Relaxed structures: Ba3SrNb2O9

In Ba3SrNb2O9, one Nb atom in 4 was replaced by Ti, Ge or Mo. All runs used one cell of 30 atoms, in which the atoms and the lattice relaxed.

Ba3SrNb2O9 (P-3m1), relaxed in PBE (VASP):
{"group": "P-3m1", "cell": {"a": 6.007, "c": 7.753}, "sites": [["Ba", "1a", 0, 0, 0], ["Ba", "2d", "1/3", "2/3", 0.7103], ["Nb", "2d", "1/3", "2/3", 0.1691], ["O", "3e", 0, 0.5, 0], ["O", "6i", 0.1771, 0.3543, 0.2965], ["Sr", "1b", 0, 0, 0.5]]}

Ti substituting for Nb in Ba3SrNb2O9 (P-3m1), 1 in 4, spin-polarized, relaxed in PBE (VASP):
30
Lattice="6.0017 0 0 -3.0009 5.1976 0 0 0 15.4623" pbc="T T T"
Ba 0 0 0.017
O -1.499 2.599 0.014
O 1.499 2.599 0.014
O 0 5.196 0.014
Nb 0 3.465 1.321
Ba 3.001 1.733 2.308
O 0 1.84 2.308
O -1.407 4.277 2.308
O 1.407 4.277 2.308
Sr 0 0 3.898
O 1.611 0.93 5.434
O 4.39 0.93 5.434
O 3.001 3.337 5.434
Ba 0 3.465 5.465
Ti 3.001 1.733 6.349
Ba 0 0 7.683
O -1.478 2.612 7.732
O 1.478 2.612 7.732
O 0 5.172 7.732
Nb 0 3.465 8.996
Ba 3.001 1.733 9.91
O 0 1.843 10.024
O -1.405 4.276 10.024
O 1.405 4.276 10.024
Sr 0 0 11.589
O 1.591 0.919 13.187
O 4.411 0.919 13.187
O 3.001 3.36 13.187
Ba 0 3.465 13.208
Nb 3.001 1.733 14.168

Ge substituting for Nb in Ba3SrNb2O9 (P-3m1), 1 in 4, spin-polarized, relaxed in PBE (VASP):
30
Lattice="5.9746 0 0 -2.9873 5.1742 0 0 0 15.3426" pbc="T T T"
Ba 0 0 0.041
O -1.49 2.589 0.025
O 1.49 2.589 0.025
O 0 5.17 0.025
Nb 0 3.449 1.326
O 0 1.833 2.33
O -1.4 4.258 2.33
O 1.4 4.258 2.33
Ba 2.987 1.725 2.394
Sr 0 0 3.908
Ba 0 3.449 5.327
O 1.639 0.947 5.381
O 4.335 0.947 5.381
O 2.987 3.281 5.381
Ge 2.987 1.725 6.414
Ba 0 0 7.609
O 2.987 0.041 7.615
O 1.529 2.566 7.615
O 4.445 2.566 7.615
Nb 0 3.449 8.897
Ba 2.987 1.725 9.867
O 0 1.839 9.901
O -1.395 4.255 9.901
O 1.395 4.255 9.901
Sr 0 0 11.498
O 1.585 0.915 13.071
O 4.39 0.915 13.071
O 2.987 3.344 13.071
Ba 0 3.449 13.122
Nb 2.987 1.725 14.078

Mo substituting for Nb in Ba3SrNb2O9 (P-3m1), 1 in 4, spin-polarized, relaxed in PBE (VASP):
30
Lattice="5.9982 0 0 -2.9991 5.1946 0 0 0 15.4251" pbc="T T T"
Ba 0 0 0.014
O -1.499 2.598 0.014
O 1.499 2.598 0.014
O 0 5.194 0.014
Nb 0 3.463 1.318
Ba 2.999 1.732 2.277
O 0 1.841 2.317
O -1.404 4.274 2.317
O 1.404 4.274 2.317
Sr 0 0 3.884
O 1.616 0.933 5.43
O 4.382 0.933 5.43
O 2.999 3.329 5.43
Ba 0 3.463 5.433
Mo 2.999 1.732 6.44
Ba 0 0 7.708
O 2.999 0.006 7.677
O 1.505 2.594 7.677
O 4.493 2.594 7.677
Nb 0 3.463 8.981
Ba 2.999 1.732 9.93
O 0 1.838 9.976
O -1.408 4.276 9.976
O 1.408 4.276 9.976
Sr 0 0 11.559
O 1.592 0.919 13.14
O 4.406 0.919 13.14
O 2.999 3.356 13.14
Ba 0 3.463 13.187
Nb 2.999 1.732 14.131
